Relaxed structures: Na3SbSe4

Biaxial strain was applied to Na3SbSe4 in the (001) plane. Positive strain is tensile. The atoms and the rest of the lattice relaxed, so that the only stress is the imposed one.

Na3SbSe4 (I-43m), -1% biaxial strain in the (001) plane, relaxed in PBEsol:
{"group": "I-42m", "cell": {"a": 7.333, "c": 7.472}, "sites": [["Na", "2b", 0, 0, 0.5], ["Na", "4c", 0, 0.5, 0], ["Sb", "2a", 0, 0, 0], ["Se", "8i", 0.1967, 0.1967, 0.1934]]}

Na3SbSe4 (I-43m), +1% biaxial strain in the (001) plane, relaxed in PBEsol:
{"group": "I-42m", "cell": {"a": 7.481, "c": 7.35}, "sites": [["Na", "2b", 0, 0, 0.5], ["Na", "4c", 0, 0.5, 0], ["Sb", "2a", 0, 0, 0], ["Se", "8i", 0.1932, 0.1932, 0.1962]]}

Na3SbSe4 (I-43m), +2% biaxial strain in the (001) plane, relaxed in PBEsol:
{"group": "I-42m", "cell": {"a": 7.555, "c": 7.296}, "sites": [["Na", "2b", 0, 0, 0.5], ["Na", "4c", 0, 0.5, 0], ["Sb", "2a", 0, 0, 0], ["Se", "8i", 0.1916, 0.1916, 0.1974]]}

Na3SbSe4 (I-43m), +2% biaxial strain in the (001) plane, other dimensions held, relaxed in PBEsol:
{"group": "I-42m", "cell": {"a": 7.555, "c": 7.407}, "sites": [["Na", "2b", 0, 0, 0.5], ["Na", "4c", 0, 0.5, 0], ["Sb", "2a", 0, 0, 0], ["Se", "8i", 0.1915, 0.1915, 0.1948]]}
